Relaxed structures: AgCuCdSiS4

In AgCuCdSiS4, every Cu atom was replaced by Li, Na or Au. Each began in the structure of AgCuCdSiS4, and the atoms and the lattice relaxed within its symmetry.

AgNaCdSiS4 (I-4), relaxed in PBEsol:
{"group": "I-4", "cell": {"a": 5.471, "c": 12.077}, "sites": [["Ag", "2a", 0, 0, 0], ["Cd", "2d", 0, 0.5, 0.75], ["Na", "2b", 0, 0, 0.5], ["S", "8g", 0.2068, 0.7303, 0.1415], ["Si", "2c", 0, 0.5, 0.25]]}

AgNaCdSiS4 (I-4), relaxed in HSE06:
{"group": "I-4", "cell": {"a": 5.526, "c": 12.226}, "sites": [["Ag", "2a", 0, 0, 0], ["Cd", "2d", 0, 0.5, 0.75], ["Na", "2b", 0, 0, 0.5], ["S", "8g", 0.2083, 0.7247, 0.1435], ["Si", "2c", 0, 0.5, 0.25]]}

AgNaCdSiS4 (I-4), held on the lattice of AgCuCdSiS4, relaxed in r2SCAN:
{"group": "I-4", "cell": {"a": 5.555, "c": 10.663}, "sites": [["Ag", "2a", 0, 0, 0], ["Cd", "2d", 0, 0.5, 0.75], ["Na", "2b", 0, 0, 0.5], ["S", "8g", 0.2135, 0.7234, 0.1375], ["Si", "2c", 0, 0.5, 0.25]]}

AgNaCdSiS4 (I-4), held on the lattice of AgCuCdSiS4, relaxed in PBEsol:
{"group": "I-4", "cell": {"a": 5.504, "c": 10.566}, "sites": [["Ag", "2a", 0, 0, 0], ["Cd", "2d", 0, 0.5, 0.75], ["Na", "2b", 0, 0, 0.5], ["S", "8g", 0.2137, 0.7272, 0.1366], ["Si", "2c", 0, 0.5, 0.25]]}

AgNaCdSiS4 (I-4), held on the lattice of AgCuCdSiS4, relaxed in HSE06:
{"group": "I-4", "cell": {"a": 5.549, "c": 10.845}, "sites": [["Ag", "2a", 0, 0, 0], ["Cd", "2d", 0, 0.5, 0.75], ["Na", "2b", 0, 0, 0.5], ["S", "8g", 0.2131, 0.7233, 0.1385], ["Si", "2c", 0, 0.5, 0.25]]}
